Relaxed structures: Au

Superlattices of Au and Ag were built with (001) interfaces. Each has n planes of Au and then n of Ag, and n was varied. Each stands free: its atoms and lattice relaxed, so the two kinds of layer share one in-plane lattice. The two pure crystals are given unstrained, in the same structure.

Au (Fm-3m), relaxed in PW91 (GPAW):
{"group": "Fm-3m", "cell": {"a": 4.177}, "sites": [["Au", "4a", 0, 0, 0]]}

AgAu (P4/mmm), 1 + 1 superlattice, relaxed in PBEsol (VASP) (doubtful):
{"group": "P4/mmm", "cell": {"a": 2.843, "c": 4.145}, "sites": [["Ag", "1a", 0, 0, 0], ["Au", "1d", 0.5, 0.5, 0.5]]}

AgAu (P4/mmm), 1 + 1 superlattice, relaxed in PW91 (GPAW):
{"group": "P4/mmm", "cell": {"a": 2.929, "c": 4.184}, "sites": [["Ag", "1a", 0, 0, 0], ["Au", "1d", 0.5, 0.5, 0.5]]}

AgAu (P4/mmm), 3 + 3 superlattice, relaxed in PBEsol (VASP):
{"group": "P4/mmm", "cell": {"a": 2.883, "c": 12.11}, "sites": [["Ag", "1c", 0.5, 0.5, 0], ["Ag", "2g", 0, 0, 0.1651], ["Au", "1b", 0, 0, 0.5], ["Au", "2h", 0.5, 0.5, 0.3312]]}

AgAu (P4/nmm), 4 + 4 superlattice, relaxed in PBEsol (VASP):
{"group": "P4/nmm", "origin": 2, "cell": {"a": 2.881, "c": 16.196}, "sites": [["Ag", "2c", 0.25, 0.25, 0.1858], ["Ag", "2c", 0.25, 0.25, 0.9381], ["Au", "2c", 0.25, 0.25, 0.437], ["Au", "2c", 0.25, 0.25, 0.6896]]}
